Ge2Mg2SeS2Te (Cm)

This crystal was built from Pb2Sn2S3Te (Cm; itself made from PbS by substitution) by replacing Pb by Ge, then replacing Sn by Mg, then replacing 33.3% of the S by Se in an ordered pattern.

Structure relaxed by HSE06 in the program VASP. Also run on that structure: M11-L (VASP). Relaxed separately: r2SCAN (VASP) and the machine-learned potential PET-MAD-S 1.6.

Computing times, on virtual CPUs of a shared Intel Xeon server
Method | k-points | One run
HSE06 (VASP) | 3×3×2 | 7.9 min on 2 CPUs
r2SCAN (VASP) | 7×7×4 | 4.5 min on 2 CPUs
M11-L (VASP) | 7×7×4 | 17 min on 4 CPUs
mBJ (VASP) | 7×7×4 | 16 min on 1 CPU
B3LYP (VASP) | 4×4×2 | 3.5 min on 12 CPUs
PET-MAD-S 1.6 | n/a | under 1 s on 1 CPU
One run is the wall time to compute the 8-atom cell from scratch, at fixed geometry with those k-points, plus any analysis of its bands, orbitals and charges, which differs between methods. Semilocal runs correct the energies, forces and stresses of HSE06 (VASP) for a coarse k-mesh, and a single run's time leaves them out.

Spin-orbit coupling is left out of the properties listed below, though the crystal holds Te. The formation energy's elemental references include the S8 molecule. Optical values are for the mean permittivity over polarisations, from direct transitions, broadened by 0.1 eV or more, and lack excitons, local fields and phonons. They have a k-mesh of their own (10×10×6), which can leave them a few per cent off. For HSE06 they come from its own bands, often on a coarser mesh. The onset of absorption is not the band gap. In tests on known crystals, it was typically 23% too low in PBEsol and 8% too low in r2SCAN, but 9% too high with the hybrid HSE06. In tests on transparent crystals, the index at 589 nm was typically 11% too high in PBEsol and 6% too high in r2SCAN, and 3 or 4% off with the hybrid HSE06. In tests on known crystals, the index and extinction at 193 nm were typically 0.1 off, and at times 0.6. A method whose gap is too narrow can find absorption in a crystal that is really transparent at that wavelength. M11-L is a meta-GGA of the Minnesota family, with one local exchange at short range and another at long range. M11-L typically makes a semiconductor's gap 0.6 eV too narrow. The HSE06 k-mesh is coarse, which can put its gap about 0.1 eV off.

The crystal is monoclinic (Cm). Its primitive cell in extended XYZ format, in Å:
8
Lattice="6.6601 -1.946 0.1201 6.6601 1.946 0.1201 -1.0874 0 6.7347" pbc="T T T"
Se 1.026 0 2.508
S 10.862 0 4.254
S 4.681 0 1.045
Mg 5.956 0 3.309
Mg 2.967 0 5.305
Te 7.369 0 5.863
Ge 0.144 0 0.18
Ge 9.809 0 1.947

Property | HSE06 | r2SCAN | PET-MAD-S 1.6 | M11-L
Band gap (eV) | 1.15 | 0.94 | n/a | 1.65
Formation energy (eV/atom) | −0.688 | −0.727 | −0.754 | n/a
Volume per atom (Å³) | 21.89 | 22.12 | 22.17 | n/a
Onset of strong absorption (10 per μm), in eV | 2.20 | 1.87 | n/a | 2.37
Reflectance at 589 nm (%) | 40.1 | 45.8 | n/a | 34.3
Refractive index at 589 nm | 4.44 | 4.88 | n/a | 3.82
Extinction coefficient at 193 nm | 2.09 | 2.01 | n/a | 2.01

In HSE06 the gap is indirect.

At 0 K, PET-MAD-S 1.6 finds no imaginary vibration in a supercell of 64 atoms. Its HSE06 energy of mixing from Ge2Mg2S3Te and Ge2Mg2Se3Te in the Cm structure is +6 meV/atom.